Computed properties of HfPdPb (F-43m)

HfPdPb was modelled from HfPdSn (F-43m) by replacing Sn by Pb.

Method
We optimised the atoms and lattice with plane-wave PBEsol in VASP, keeping the symmetry. We then ran G0W0@PBE (VASP) on the result. For comparison we relaxed it with the machine-learned potential PET-OMAD-S.

Computing times, on virtual CPUs of a shared Intel Xeon server
Method | k-points | One run
PBEsol (VASP) | 8×8×8 | not given
r2SCAN (GPAW) | 8×8×8 | 2 min on 2 CPUs
HSE06 (VASP) | 4×4×4 | not given
G0W0@PBE (VASP) | 4×4×4 | not given
PET-OMAD-S | n/a | under 1 s on 1 CPU
One run is the wall time to compute the 3-atom cell from scratch, at fixed geometry with those k-points, plus any analysis of its bands, orbitals and charges, which differs between methods.

The G0W0@PBE gap is rough, as its k-mesh is coarse. Spin-orbit coupling is left out of the properties listed below, though the crystal holds Pb. The thermal expansion is from quasi-harmonic theory to first order, for the perfect crystal. Against 85 measured crystals, PBEsol's mean coefficient was typically 8% off in insulators and 12% in metals, mostly too low, and one time in ten a quarter off or more. The phonons were computed in supercells, with k-meshes of their own. The learned potential's expansion is only a rough guide: typically 10% off PBEsol's, and at times a third or more.

Properties
Property | Method and value
Band gap (eV) | PBEsol gives 0.29, G0W0@PBE gives 0.59
Formation energy (eV/atom) | PBEsol gives −0.475, PET-OMAD-S gives −0.473
Volume per atom (Å³) | PBEsol gives 21.45, PET-OMAD-S gives 21.50
Mean linear thermal expansion coefficient at 300 K (10⁻⁶/K) | PBEsol gives 8.50, PET-OMAD-S gives 10.54

In GPAW, PBEsol gives a band gap of 0.00 eV.

Stability
At 0 K, PBEsol finds no imaginary vibration at the zone centre.

Structure
data_HfPdPb
_symmetry_space_group_name_H-M 'F-43m'
_symmetry_Int_Tables_number 216
_cell_length_a 6.361
_cell_length_b 6.361
_cell_length_c 6.361
_cell_angle_alpha 90
_cell_angle_beta 90
_cell_angle_gamma 90
loop_
_atom_site_label
_atom_site_fract_x
_atom_site_fract_y
_atom_site_fract_z
Pd1 0.25 0.25 0.75
Pb1 0 0 0.5
Hf1 0 0 0